Relaxed structures: Mo4S5Se3

The amount of As in Mo4S5Se3 was varied, by putting it in place of one S atom (site 3 of 5) in cells of 48 and 12 atoms. In each cell the atoms and the lattice relaxed.

Mo4S5Se3 (P3m1), relaxed in r2SCAN+D3(BJ) (our DFT code):
{"group": "P3m1", "cell": {"a": 3.216, "c": 25.2}, "sites": [["Mo", "1a", 0, 0, 0.3736], ["Mo", "1a", 0, 0, 0.8778], ["Mo", "1b", "1/3", "2/3", 0.1207], ["Mo", "1b", "1/3", "2/3", 0.6256], ["S", "1a", 0, 0, 0.0602], ["S", "1b", "1/3", "2/3", 0.3125], ["S", "1b", "1/3", "2/3", 0.4347], ["S", "1b", "1/3", "2/3", 0.8167], ["S", "1b", "1/3", "2/3", 0.9389], ["Se", "1a", 0, 0, 0.188], ["Se", "1a", 0, 0, 0.5587], ["Se", "1a", 0, 0, 0.6925]]}

Mo4S5Se3 (P3m1), relaxed in LDA (GPAW):
{"group": "P3m1", "cell": {"a": 3.165, "c": 24.609}, "sites": [["Mo", "1a", 0, 0, 0.3735], ["Mo", "1a", 0, 0, 0.8778], ["Mo", "1b", "1/3", "2/3", 0.1207], ["Mo", "1b", "1/3", "2/3", 0.6255], ["S", "1a", 0, 0, 0.0588], ["S", "1b", "1/3", "2/3", 0.3111], ["S", "1b", "1/3", "2/3", 0.436], ["S", "1b", "1/3", "2/3", 0.8154], ["S", "1b", "1/3", "2/3", 0.9403], ["Se", "1a", 0, 0, 0.1897], ["Se", "1a", 0, 0, 0.557], ["Se", "1a", 0, 0, 0.6941]]}

Mo4S5Se3 (P3m1), relaxed in r2SCAN+rVV10 (our DFT code):
{"group": "P3m1", "cell": {"a": 3.221, "c": 25.366}, "sites": [["Mo", "1a", 0, 0, 0.3735], ["Mo", "1a", 0, 0, 0.8778], ["Mo", "1b", "1/3", "2/3", 0.1208], ["Mo", "1b", "1/3", "2/3", 0.6256], ["S", "1a", 0, 0, 0.0605], ["S", "1b", "1/3", "2/3", 0.3128], ["S", "1b", "1/3", "2/3", 0.4343], ["S", "1b", "1/3", "2/3", 0.8171], ["S", "1b", "1/3", "2/3", 0.9386], ["Se", "1a", 0, 0, 0.1877], ["Se", "1a", 0, 0, 0.5591], ["Se", "1a", 0, 0, 0.6922]]}

As substituting for S (site 3 of 5) in Mo4S5Se3 (P3m1), 5% As, relaxed in r2SCAN+D3(BJ) (our DFT code):
{"group": "P3m1", "cell": {"a": 6.454, "c": 24.981}, "sites": [["As", "1a", 0, 0, 0.306], ["Mo", "1a", 0, 0, 0.1216], ["Mo", "1a", 0, 0, 0.6248], ["Mo", "1b", "1/3", "2/3", 0.373], ["Mo", "1b", "1/3", "2/3", 0.8784], ["Mo", "3d", 0.3333, 0.1667, 0.8784], ["Mo", "3d", 0.3357, 0.1678, 0.3738], ["Mo", "3d", 0.5, 0, 0.6248], ["Mo", "3d", 0.5, 0, 0.1215], ["S", "1a", 0, 0, 0.4336], ["S", "1a", 0, 0, 0.8169], ["S", "1a", 0, 0, 0.9398], ["S", "1b", "1/3", "2/3", 0.0607], ["S", "3d", 0, 0.5, 0.8169], ["S", "3d", 0.0035, 0.5018, 0.4347], ["S", "3d", 0.3333, 0.1666, 0.0607], ["S", "3d", 0.5, 0, 0.9398], ["S", "3d", 0.5003, 0.0006, 0.3125], ["Se", "1b", "1/3", "2/3", 0.1893], ["Se", "1b", "1/3", "2/3", 0.5576], ["Se", "1b", "1/3", "2/3", 0.6921], ["Se", "3d", 0.3333, 0.1666, 0.1893], ["Se", "3d", 0.3333, 0.1666, 0.6921], ["Se", "3d", 0.3334, 0.1667, 0.5575]]}

As substituting for S (site 3 of 5) in Mo4S5Se3 (P3m1), 5% As, relaxed in PBE+D3(BJ) (our DFT code):
{"group": "P3m1", "cell": {"a": 6.411, "c": 24.428}, "sites": [["As", "1a", 0, 0, 0.3034], ["Mo", "1a", 0, 0, 0.1218], ["Mo", "1a", 0, 0, 0.6248], ["Mo", "1b", "1/3", "2/3", 0.3729], ["Mo", "1b", "1/3", "2/3", 0.8781], ["Mo", "3d", 0.3333, 0.1667, 0.8781], ["Mo", "3d", 0.336, 0.168, 0.3736], ["Mo", "3d", 0.5, 0, 0.6248], ["Mo", "3d", 0.5, 0, 0.1218], ["S", "1a", 0, 0, 0.4353], ["S", "1a", 0, 0, 0.8148], ["S", "1a", 0, 0, 0.9414], ["S", "1b", "1/3", "2/3", 0.0592], ["S", "3d", 0, 0.5, 0.8148], ["S", "3d", 0.0033, 0.5016, 0.4365], ["S", "3d", 0.3334, 0.1667, 0.0592], ["S", "3d", 0.5, 0, 0.9414], ["S", "3d", 0.5003, 0.0007, 0.3105], ["Se", "1b", "1/3", "2/3", 0.1919], ["Se", "1b", "1/3", "2/3", 0.5553], ["Se", "1b", "1/3", "2/3", 0.6943], ["Se", "3d", 0.3329, 0.1664, 0.1919], ["Se", "3d", 0.3333, 0.1666, 0.6943], ["Se", "3d", 0.3334, 0.1667, 0.5552]]}

As substituting for S (site 3 of 5) in Mo4S5Se3 (P3m1), 5% As, relaxed in r2SCAN+rVV10 (our DFT code):
{"group": "P3m1", "cell": {"a": 6.464, "c": 25.13}, "sites": [["As", "1a", 0, 0, 0.3063], ["Mo", "1a", 0, 0, 0.1218], ["Mo", "1a", 0, 0, 0.6247], ["Mo", "1b", "1/3", "2/3", 0.373], ["Mo", "1b", "1/3", "2/3", 0.8783], ["Mo", "3d", 0.3333, 0.1667, 0.8783], ["Mo", "3d", 0.3357, 0.1678, 0.3738], ["Mo", "3d", 0.5, 0, 0.6247], ["Mo", "3d", 0.5, 0, 0.1217], ["S", "1a", 0, 0, 0.4333], ["S", "1a", 0, 0, 0.8171], ["S", "1a", 0, 0, 0.9394], ["S", "1b", "1/3", "2/3", 0.0612], ["S", "3d", 0, 0.5, 0.8171], ["S", "3d", 0.0035, 0.5018, 0.4344], ["S", "3d", 0.3332, 0.1666, 0.0612], ["S", "3d", 0.5, 0, 0.9394], ["S", "3d", 0.5003, 0.0006, 0.3128], ["Se", "1b", "1/3", "2/3", 0.1891], ["Se", "1b", "1/3", "2/3", 0.5579], ["Se", "1b", "1/3", "2/3", 0.6917], ["Se", "3d", 0.3333, 0.1666, 0.6917], ["Se", "3d", 0.3333, 0.1666, 0.1891], ["Se", "3d", 0.3334, 0.1667, 0.5578]]}

As substituting for S (site 3 of 5) in Mo4S5Se3 (P3m1), 5% As, relaxed in LDA (CP2K):
{"group": "P3m1", "cell": {"a": 6.376, "c": 24.329}, "sites": [["As", "1a", 0, 0, 0.3032], ["Mo", "1a", 0, 0, 0.1211], ["Mo", "1a", 0, 0, 0.625], ["Mo", "1b", "1/3", "2/3", 0.3724], ["Mo", "1b", "1/3", "2/3", 0.8791], ["Mo", "3d", 0.3333, 0.1667, 0.8791], ["Mo", "3d", 0.3358, 0.1679, 0.3731], ["Mo", "3d", 0.5, 0, 0.625], ["Mo", "3d", 0.5, 0.0001, 0.1211], ["S", "1a", 0, 0, 0.4346], ["S", "1a", 0, 0, 0.8159], ["S", "1a", 0, 0, 0.9422], ["S", "1b", "1/3", "2/3", 0.0587], ["S", "3d", 0, 0.5, 0.8159], ["S", "3d", 0.0029, 0.5015, 0.4358], ["S", "3d", 0.3333, 0.1667, 0.0586], ["S", "3d", 0.5, 0, 0.9422], ["S", "3d", 0.5003, 0.0006, 0.3102], ["Se", "1b", "1/3", "2/3", 0.191], ["Se", "1b", "1/3", "2/3", 0.5558], ["Se", "1b", "1/3", "2/3", 0.6944], ["Se", "3d", 0.3329, 0.1664, 0.1911], ["Se", "3d", 0.3333, 0.1666, 0.6944], ["Se", "3d", 0.3334, 0.1667, 0.5557]]}

As substituting for S (site 3 of 5) in Mo4S5Se3 (P3m1), 20% As, relaxed in r2SCAN+D3(BJ) (our DFT code):
12
Lattice="1.6151 2.7974 0 1.6151 -2.7974 0 0 0 -24.9497" pbc="T T T"
S 1.615 -0.932 -23.44
Mo 0 0 -21.906
S 1.615 -0.932 -20.372
Se 0 0 -17.248
Mo 1.615 -0.932 -15.565
Se 0 0 -13.89
S 1.615 -0.932 -10.906
Mo 0 0 -9.407
As 1.615 -0.932 -7.653
Se 0 0 -4.739
Mo 1.615 -0.932 -3.047
S 0 0 -1.527

As substituting for S (site 3 of 5) in Mo4S5Se3 (P3m1), 20% As, relaxed in PBE+D3(BJ) (our DFT code):
12
Lattice="1.5997 2.7708 0 1.5997 -2.7708 0 0 0 -24.4972" pbc="T T T"
S 1.6 -0.924 -23.055
Mo 0 0 -21.506
S 1.6 -0.924 -19.958
Se 0 0 -17.003
Mo 1.6 -0.924 -15.298
Se 0 0 -13.601
S 1.6 -0.924 -10.762
Mo 0 0 -9.265
As 1.6 -0.924 -7.432
Se 0 0 -4.692
Mo 1.6 -0.924 -2.973
S 0 0 -1.44

As substituting for S (site 3 of 5) in Mo4S5Se3 (P3m1), 20% As, relaxed in LDA (GPAW):
12
Lattice="1.5857 2.7464 0 1.5857 -2.7464 0 0 0 -24.3952" pbc="T T T"
S 1.586 -0.915 -22.956
Mo 0 0 -21.422
S 1.586 -0.915 -19.888
Se 0 0 -16.913
Mo 1.586 -0.915 -15.227
Se 0 0 -13.548
S 1.586 -0.915 -10.706
Mo 0 0 -9.224
As 1.586 -0.915 -7.409
Se 0 0 -4.667
Mo 1.586 -0.915 -2.965
S 0 0 -1.447

As substituting for S (site 3 of 5) in Mo4S5Se3 (P3m1), 20% As, relaxed in r2SCAN+rVV10 (our DFT code):
12
Lattice="1.617 2.8007 0 1.617 -2.8007 0 0 0 -25.1481" pbc="T T T"
S 1.617 -0.934 -23.616
Mo 0 0 -22.079
S 1.617 -0.934 -20.543
Se 0 0 -17.38
Mo 1.617 -0.934 -15.697
Se 0 0 -14.019
S 1.617 -0.934 -10.987
Mo 0 0 -9.482
As 1.617 -0.934 -7.72
Se 0 0 -4.758
Mo 1.617 -0.934 -3.064
S 0 0 -1.542
